Relaxed structures: Ti4RuCo4Ni

Biaxial strain was applied to Ti4RuCo4Ni in the (001) plane. Positive strain is tensile. Indices refer to the conventional cell of the ordered crystal (P4/mmm). The atoms and the rest of the lattice relaxed, so that the only stress is the imposed one.

Ti4RuCo4Ni (P4/mmm), -1.5% biaxial strain in the (001) plane, relaxed in r2SCAN (VASP):
{"group": "P4/mmm", "cell": {"a": 2.97, "c": 14.055}, "sites": [["Co", "2g", 0, 0, 0.088], ["Co", "2g", 0, 0, 0.2876], ["Ni", "1c", 0.5, 0.5, 0], ["Ru", "1b", 0, 0, 0.5], ["Ti", "2h", 0.5, 0.5, 0.1791], ["Ti", "2h", 0.5, 0.5, 0.3888]]}

Ti4RuCo4Ni (P4/mmm), -1.5% biaxial strain in the (001) plane, relaxed in PBEsol (VASP):
{"group": "P4/mmm", "cell": {"a": 2.95, "c": 13.961}, "sites": [["Co", "2g", 0, 0, 0.0888], ["Co", "2g", 0, 0, 0.2877], ["Ni", "1c", 0.5, 0.5, 0], ["Ru", "1b", 0, 0, 0.5], ["Ti", "2h", 0.5, 0.5, 0.1796], ["Ti", "2h", 0.5, 0.5, 0.389]]}

Ti4RuCo4Ni (P4/mmm), -0.75% biaxial strain in the (001) plane, relaxed in r2SCAN (VASP):
{"group": "P4/mmm", "cell": {"a": 2.992, "c": 13.978}, "sites": [["Co", "2g", 0, 0, 0.0881], ["Co", "2g", 0, 0, 0.2878], ["Ni", "1c", 0.5, 0.5, 0], ["Ru", "1b", 0, 0, 0.5], ["Ti", "2h", 0.5, 0.5, 0.1789], ["Ti", "2h", 0.5, 0.5, 0.3887]]}

Ti4RuCo4Ni (P4/mmm), -0.75% biaxial strain in the (001) plane, relaxed in PBEsol (VASP):
{"group": "P4/mmm", "cell": {"a": 2.972, "c": 13.877}, "sites": [["Co", "2g", 0, 0, 0.089], ["Co", "2g", 0, 0, 0.288], ["Ni", "1c", 0.5, 0.5, 0], ["Ru", "1b", 0, 0, 0.5], ["Ti", "2h", 0.5, 0.5, 0.1793], ["Ti", "2h", 0.5, 0.5, 0.3888]]}

Ti4RuCo4Ni (P4/mmm), +0.75% biaxial strain in the (001) plane, relaxed in r2SCAN (VASP):
{"group": "P4/mmm", "cell": {"a": 3.038, "c": 13.845}, "sites": [["Co", "2g", 0, 0, 0.0884], ["Co", "2g", 0, 0, 0.2882], ["Ni", "1c", 0.5, 0.5, 0], ["Ru", "1b", 0, 0, 0.5], ["Ti", "2h", 0.5, 0.5, 0.1784], ["Ti", "2h", 0.5, 0.5, 0.3885]]}

Ti4RuCo4Ni (P4/mmm), +0.75% biaxial strain in the (001) plane, relaxed in PBEsol (VASP):
{"group": "P4/mmm", "cell": {"a": 3.017, "c": 13.733}, "sites": [["Co", "2g", 0, 0, 0.0895], ["Co", "2g", 0, 0, 0.2884], ["Ni", "1c", 0.5, 0.5, 0], ["Ru", "1b", 0, 0, 0.5], ["Ti", "2h", 0.5, 0.5, 0.1788], ["Ti", "2h", 0.5, 0.5, 0.3885]]}

Ti4RuCo4Ni (P4/mmm), +1.5% biaxial strain in the (001) plane, relaxed in r2SCAN (VASP):
{"group": "P4/mmm", "cell": {"a": 3.06, "c": 13.785}, "sites": [["Co", "2g", 0, 0, 0.0886], ["Co", "2g", 0, 0, 0.2883], ["Ni", "1c", 0.5, 0.5, 0], ["Ru", "1b", 0, 0, 0.5], ["Ti", "2h", 0.5, 0.5, 0.1782], ["Ti", "2h", 0.5, 0.5, 0.3884]]}

Ti4RuCo4Ni (P4/mmm), +1.5% biaxial strain in the (001) plane, relaxed in PBEsol (VASP):
{"group": "P4/mmm", "cell": {"a": 3.04, "c": 13.67}, "sites": [["Co", "2g", 0, 0, 0.0898], ["Co", "2g", 0, 0, 0.2886], ["Ni", "1c", 0.5, 0.5, 0], ["Ru", "1b", 0, 0, 0.5], ["Ti", "2h", 0.5, 0.5, 0.1785], ["Ti", "2h", 0.5, 0.5, 0.3884]]}

Ti4RuCo4Ni (P4/mmm), +1.5% biaxial strain in the (001) plane, other dimensions held, relaxed in r2SCAN (VASP):
{"group": "P4/mmm", "cell": {"a": 3.06, "c": 13.909}, "sites": [["Co", "2g", 0, 0, 0.0885], ["Co", "2g", 0, 0, 0.2884], ["Ni", "1c", 0.5, 0.5, 0], ["Ru", "1b", 0, 0, 0.5], ["Ti", "2h", 0.5, 0.5, 0.1782], ["Ti", "2h", 0.5, 0.5, 0.3886]]}

Ti4RuCo4Ni (P4/mmm), +1.5% biaxial strain in the (001) plane, other dimensions held, relaxed in PBEsol (VASP):
{"group": "P4/mmm", "cell": {"a": 3.04, "c": 13.802}, "sites": [["Co", "2g", 0, 0, 0.0896], ["Co", "2g", 0, 0, 0.2886], ["Ni", "1c", 0.5, 0.5, 0], ["Ru", "1b", 0, 0, 0.5], ["Ti", "2h", 0.5, 0.5, 0.1785], ["Ti", "2h", 0.5, 0.5, 0.3886]]}
